Relaxed structures: Ge4SiC3

Films of Ge4SiC3 with (11-20) faces were cut to different thicknesses. Each has the bulk's composition, and bare surfaces. Indices refer to the conventional cell of the ordered crystal (P3m1). The in-plane lattice was held at the bulk's, and all atoms relaxed.

Ge4SiC3 (P3m1), relaxed in PBE (GPAW):
{"group": "P3m1", "cell": {"a": 3.372, "c": 11.769}, "sites": [["C", "1a", 0, 0, 0.0517], ["C", "1a", 0, 0, 0.9185], ["C", "1c", "2/3", "1/3", 0.6877], ["Ge", "1a", 0, 0, 0.4209], ["Ge", "1a", 0, 0, 0.6327], ["Ge", "1b", "1/3", "2/3", 0.1126], ["Ge", "1c", "2/3", "1/3", 0.8589], ["Si", "1b", "1/3", "2/3", 0.3169]]}

The (11-20) surface of Ge4SiC3 (P3m1), 5.0 Å film, relaxed in PBE (GPAW):
24
Lattice="11.7675 0 0 0 5.84 0 0 0 16.3638" pbc="T T F"
Ge 6.802 3.363 5.802
Ge 10.434 0.959 6.44
Ge 1.71 4.887 6.507
Si 7.979 1.408 6.6
C 11.294 2.784 6.701
Ge 4.406 2.917 6.671
C 0.83 3.014 6.766
C 3.472 4.499 7.42
Ge 4.622 0.049 8.182
Ge 1.761 1.822 8.182
C 3.772 1.765 8.182
Si 7.88 3.394 8.182
Ge 10.322 3.897 8.182
Ge 7.033 5.695 8.182
C 0.814 5.803 8.182
C 11.151 5.831 8.182
C 3.472 4.499 8.944
C 0.83 3.014 9.598
C 11.294 2.784 9.663
Ge 4.406 2.917 9.693
Si 7.979 1.408 9.764
Ge 10.434 0.959 9.924
Ge 1.71 4.887 9.856
Ge 6.802 3.363 10.562

The (11-20) surface of Ge4SiC3 (P3m1), 6.7 Å film, relaxed in PBE (GPAW):
32
Lattice="11.7675 0 0 0 5.84 0 0 0 18.0456" pbc="T T F"
Ge 6.775 3.25 5.47
Ge 10.481 0.89 6.441
Si 8.015 1.477 6.577
Ge 1.663 4.857 6.621
C 0.819 2.98 6.74
Ge 4.508 3.002 6.674
C 11.279 2.763 6.773
C 3.528 4.639 6.878
Si 7.894 3.548 7.901
Ge 6.909 5.767 8.04
Ge 1.74 1.914 8.206
C 3.751 1.874 8.17
Ge 10.331 3.925 8.182
Ge 4.404 5.797 8.171
C 0.882 0.025 8.268
C 11.162 0.013 8.26
C 0.882 2.945 9.778
C 11.162 2.933 9.786
Ge 1.74 4.834 9.84
Ge 10.331 1.005 9.863
Ge 4.404 2.877 9.875
C 3.751 4.794 9.876
Ge 6.909 2.847 10.005
Si 7.894 0.628 10.144
C 3.528 1.719 11.168
C 0.819 0.06 11.306
C 11.279 5.683 11.273
Ge 4.508 0.082 11.371
Ge 1.663 1.937 11.425
Si 8.015 4.397 11.469
Ge 10.481 3.81 11.604
Ge 6.775 0.33 12.575

The (11-20) surface of Ge4SiC3 (P3m1), 8.4 Å film, relaxed in PBE (GPAW):
40
Lattice="11.7675 0 0 0 5.84 0 0 0 19.7275" pbc="T T F"
Ge 6.697 3.34 5.449
Ge 10.514 0.894 6.421
Si 8.042 1.552 6.427
Ge 4.438 2.965 6.633
Ge 1.655 4.878 6.621
C 11.294 2.751 6.842
C 0.83 3.013 6.822
C 3.513 4.631 6.886
Si 7.93 3.574 7.832
Ge 6.925 5.783 7.811
Ge 1.734 1.903 8.241
C 3.742 1.87 8.212
Ge 10.354 3.934 8.206
Ge 4.413 5.79 8.157
C 0.883 0.022 8.276
C 11.16 0.017 8.263
Si 7.886 0.696 9.864
Ge 10.344 0.992 9.864
Ge 6.897 2.843 9.864
C 0.919 2.933 9.864
Ge 4.405 2.898 9.864
C 11.171 2.915 9.864
Ge 1.721 4.85 9.864
C 3.763 4.844 9.864
C 0.883 0.022 11.451
C 11.16 0.017 11.464
Ge 1.734 1.903 11.486
C 3.742 1.87 11.515
Ge 10.354 3.934 11.522
Ge 4.413 5.79 11.57
Si 7.93 3.574 11.895
Ge 6.925 5.783 11.916
C 3.513 4.631 12.841
C 11.294 2.751 12.885
C 0.83 3.013 12.905
Ge 4.438 2.965 13.094
Ge 1.655 4.878 13.107
Ge 10.514 0.894 13.306
Si 8.042 1.552 13.301
Ge 6.697 3.34 14.279
